Relaxed structures: Fe5CoNi4

The amount of Li in Fe5CoNi4 was varied, by putting it in place of one Ni atom (site 2 of 2) in cells of 20 and 10 atoms. In each cell the atoms and the lattice relaxed.

Fe5CoNi4 (P4/mmm), spin-polarized, relaxed in HSE06 (our DFT code):
{"group": "P4/mmm", "cell": {"a": 2.559, "c": 17.799}, "sites": [["Co", "1c", 0.5, 0.5, 0], ["Fe", "1b", 0, 0, 0.5], ["Fe", "2g", 0, 0, 0.1041], ["Fe", "2g", 0, 0, 0.3019], ["Ni", "2h", 0.5, 0.5, 0.203], ["Ni", "2h", 0.5, 0.5, 0.4008]]}

Fe5CoNi4 (P4/mmm), spin-polarized, relaxed in LDA (SIESTA):
{"group": "P4/mmm", "cell": {"a": 2.42, "c": 17.436}, "sites": [["Co", "1c", 0.5, 0.5, 0], ["Fe", "1b", 0, 0, 0.5], ["Fe", "2g", 0, 0, 0.0967], ["Fe", "2g", 0, 0, 0.2983], ["Ni", "2h", 0.5, 0.5, 0.1973], ["Ni", "2h", 0.5, 0.5, 0.399]]}

Li substituting for Ni (site 2 of 2) in Fe5CoNi4 (P4/mmm), 12.5% Li, spin-polarized, relaxed in PBEsol (our DFT code):
20
Lattice="-2.4698 2.4698 0 -2.4698 -2.4698 0 2.4698 0 17.7173" pbc="T T T"
Fe -2.47 0 1.75
Fe 0 0 1.75
Ni -1.235 -1.235 3.521
Ni -1.235 1.235 3.519
Fe -2.47 0 5.279
Fe 0 0 5.279
Li -1.235 -1.235 7.085
Ni -1.235 1.235 7.083
Fe -2.47 0 8.895
Fe 0 0 8.895
Ni -1.235 -1.235 10.649
Ni -1.235 1.235 10.653
Fe -2.47 0 12.42
Fe 0 0 12.42
Ni -1.235 -1.235 14.184
Ni -1.235 1.235 14.188
Fe -2.47 0 15.951
Fe 0 0 15.951
Co -1.235 -1.235 17.708
Co -1.235 1.235 17.71

Li substituting for Ni (site 2 of 2) in Fe5CoNi4 (P4/mmm), 25% Li, spin-polarized, relaxed in PBEsol (our DFT code):
10
Lattice="2.4565 0 0 0 2.4565 0 0 0 18.4138" pbc="T T T"
Fe 0 0 1.702
Ni 1.228 1.228 3.48
Fe 0 0 5.239
Li 1.228 1.228 7.366
Fe 0 0 9.491
Ni 1.228 1.228 11.25
Fe 0 0 13.026
Ni 1.228 1.228 14.801
Fe 0 0 16.576
Co 1.228 1.228 18.345

Li substituting for Ni (site 2 of 2) in Fe5CoNi4 (P4/mmm), 25% Li, spin-polarized, relaxed in HSE06 (our DFT code):
10
Lattice="2.5534 0 0 0 2.5534 0 0 0 18.9089" pbc="T T T"
Fe 0 0 1.774
Ni 1.277 1.277 3.514
Fe 0 0 5.288
Li 1.277 1.277 7.577
Fe 0 0 9.872
Ni 1.277 1.277 11.64
Fe 0 0 13.403
Ni 1.277 1.277 15.168
Fe 0 0 16.939
Co 1.277 1.277 18.823

Li substituting for Ni (site 2 of 2) in Fe5CoNi4 (P4/mmm), 25% Li, spin-polarized, relaxed in LDA (SIESTA):
10
Lattice="2.4059 0 0 0 2.4059 0 0 0 18.1008" pbc="T T T"
Fe 0 0 1.64
Ni 1.203 1.203 3.403
Fe 0 0 5.164
Li 1.203 1.203 7.225
Fe 0 0 9.287
Ni 1.203 1.203 11.047
Fe 0 0 12.813
Ni 1.203 1.203 14.584
Fe 0 0 16.347
Co 1.203 1.203 18.045
